Crystal record: KMg4SbBi2 (P4/mmm)

KMg4SbBi2 was modelled from CsMg4SbBi2 (P4/mmm) by replacing Cs by K.

Method
The geometry is from r2SCAN (our DFT code, 500 eV cutoff) under symmetry constraints. Single-point runs followed with the hybrid HSE06 (VASP). Values from PBEsol (our DFT code) and the machine-learned potential SevenNet-l3i5 follow a separate relaxation.

Computing times, on virtual CPUs of a shared AMD EPYC server
Method | k-points | One run
r2SCAN (our DFT code) | 5×5×2 | 29 s on 1 CPU
PBEsol (our DFT code) | 5×5×2 | 19 s on 1 CPU
HLE17 (VASP) | 5×5×2 | not given
HISS (our DFT code) | 3×3×1 | 34 s on 1 CPU
HSE06 (VASP) | 3×3×1 | not given
SevenNet-l3i5 | n/a | under 1 s on 1 CPU
One run is the wall time to compute the 8-atom cell from scratch, at fixed geometry with those k-points, plus any analysis of its bands, orbitals and charges, which differs between methods.

Spin-orbit coupling is left out of the properties listed below, though the crystal holds Bi and Sb.

Structure
data_KMg4SbBi2
_symmetry_space_group_name_H-M 'P4/mmm'
_symmetry_Int_Tables_number 123
_cell_length_a 4.741
_cell_length_b 4.741
_cell_length_c 11.198
_cell_angle_alpha 90
_cell_angle_beta 90
_cell_angle_gamma 90
loop_
_atom_site_label
_atom_site_fract_x
_atom_site_fract_y
_atom_site_fract_z
Mg1 0 0.5 0.337
Sb1 0 0 0.5
K1 0 0 0
Bi1 0.5 0.5 0.1898

Properties
Band gap (eV): r2SCAN gives 1.03, HSE06 gives 1.16, PBEsol gives 0.57
Formation energy (eV/atom): r2SCAN gives −0.513, PBEsol gives −0.388, SevenNet-l3i5 gives −0.354
Volume per atom (Å³): r2SCAN gives 31.47, PBEsol gives 30.70, SevenNet-l3i5 gives 31.94
Bulk modulus (GPa): PBEsol gives 24
Harmonic-mean electron mass (m_e): r2SCAN gives 0.395
Harmonic-mean hole mass (m_e): r2SCAN gives 0.41, PBEsol gives 0.34
Shear modulus (GPa): PBEsol gives 9

In r2SCAN the valence edge is mainly Bi p and Sb p. All-electron PBEsol in the program FLEUR disagrees on the harmonic-mean electron mass, giving 0.093 m_e.

Stability
At 0 K, r2SCAN finds no imaginary vibration at the zone centre, though SevenNet-l3i5 finds almost no stiffness against one strain.